Ti3MoSe4Te3S (Pm)

Ti3MoSe4Te3S was built from W3MoSe4Te4 (Pm; itself made from WSe2 by substitution) by replacing 25% of the Te by S in an ordered pattern, then replacing W by Ti.

Method
Structure relaxed by PBE+D3(BJ) in the program VASP. Also run on that structure: SCAN (VASP).

Computing times, on virtual CPUs of a shared server
Method | k-points | One run
PBE+D3(BJ) (VASP) | 6×10×3 | 2.6 min on 6 CPUs
SCAN (VASP) | 6×10×3 | 7.1 min on 4 CPUs
One run is the wall time to compute the 12-atom cell from scratch, at fixed geometry with those k-points, plus any analysis of its bands, orbitals and charges, which differs between methods.

An atom moved by 0.9 Å as the cell relaxed, so its bonds may not be those that it was built with. The density of states is a broadened average over interpolated bands, and can be 20% or more from the value at the Fermi level itself. The formation energy's elemental references include the S8 molecule.

Structure
data_Ti3MoSe4Te3S
_symmetry_space_group_name_H-M 'Pm'
_symmetry_Int_Tables_number 6
_cell_length_a 6.048
_cell_length_b 3.379
_cell_length_c 12.695
_cell_angle_alpha 90
_cell_angle_beta 90.73
_cell_angle_gamma 90
loop_
_atom_site_label
_atom_site_fract_x
_atom_site_fract_y
_atom_site_fract_z
Se1 0.1855 0 0.8641
Se2 0.8244 0 0.3924
Se3 0.6787 0.5 0.6192
Se4 0.8136 0 0.1404
Mo1 0.9886 0.5 0.2661
S1 0.3242 0.5 0.3729
Te1 0.1845 0 0.5909
Te2 0.3028 0.5 0.1082
Te3 0.6936 0.5 0.8958
Ti1 0.0109 0.5 0.7425
Ti2 0.4804 0 0.2652
Ti3 0.5129 0 0.7423

Properties
Method | Formation energy (eV/atom) | Volume per atom (Å³) | Density of states within 0.4 eV of E_F (states/eV per atom)
PBE+D3(BJ) | −0.774 | 21.62 | 0.63
SCAN | n/a | n/a | 0.54

It has no band gap in PBE+D3(BJ), and the states at the Fermi level are mainly Ti d and Mo d.